Crystal record: TiRuCu2 (P4/mmm)

TiRuCu2 was built from TiRuNi2 (P4/mmm) by replacing Ni by Cu.

Method
Our DFT code relaxed the cell in r2SCAN, with our DFT code's soft PAW datasets, plane waves to 500 eV, Gaussian smearing of 0.1 eV. A copy was also relaxed with the hybrid HSE06 (our DFT code).

Computing times, on virtual CPUs of a shared AMD EPYC server
Method | k-points | One run
r2SCAN (our DFT code) | 11×11×11 | 37 s on 1 CPU
LAK (VASP) | 11×11×11 | not given
OFR2 (VASP) | 11×11×11 | not given
HSE06 (our DFT code) | 9×9×9 | 31 s on 4 CPUs
One run is the wall time to compute the 4-atom cell from scratch, at fixed geometry with those k-points, plus any analysis of its bands, orbitals and charges, which differs between methods.

The plasma energy is the unscreened one, from the bands' slopes on the Fermi surface, which was sampled on a fine grid of its own, and not on the k-mesh. It is not the plasmon's energy, which is shifted by transitions between bands. Among metals that have been measured, Drude fits to optical data mostly come within 10% of such values for simple and noble metals. They are up to about 40% lower for transition metals and their compounds, and lower still for strongly correlated ones. The mean over directions is a root mean square. The resistivity is only the part that phonons cause in a perfect, ordered crystal, by the Boltzmann equation with harmonic phonons and no thermal expansion. In tests, half of 74 compounds measured 1.1 to 2 times r2SCAN's value, or 1.2 to 2.1 times PBEsol's, in part from their defects. A quarter measured more, carbides often several times as much, and a few about a third less than was computed. The mean over directions is the inverse of the mean conductivity, and is near a polycrystal's value. HSE06 tends to make a metal's bands too wide and its moments too large, so a GGA is often nearer to measurement.

Structure
data_TiRuCu2
_symmetry_space_group_name_H-M 'P4/mmm'
_symmetry_Int_Tables_number 123
_cell_length_a 3.543
_cell_length_b 3.543
_cell_length_c 4.109
_cell_angle_alpha 90
_cell_angle_beta 90
_cell_angle_gamma 90
loop_
_atom_site_label
_atom_site_fract_x
_atom_site_fract_y
_atom_site_fract_z
Ti1 0 0 0
Cu1 0 0.5 0.5
Ru1 0.5 0.5 0

Properties
Property | Method and value
Formation energy (eV/atom) | r2SCAN gives −0.272, HSE06 gives −0.270
Volume per atom (Å³) | r2SCAN gives 12.89, HSE06 gives 12.97
Resistivity from phonons at 300 K (mean over directions), in μΩ cm | r2SCAN gives 14.1
Drude plasma energy (mean over directions), in eV | r2SCAN gives 2.69

It has no band gap in r2SCAN. It has none in HSE06 either.

Stability
At 0 K, r2SCAN finds no imaginary vibration in a supercell of 256 atoms.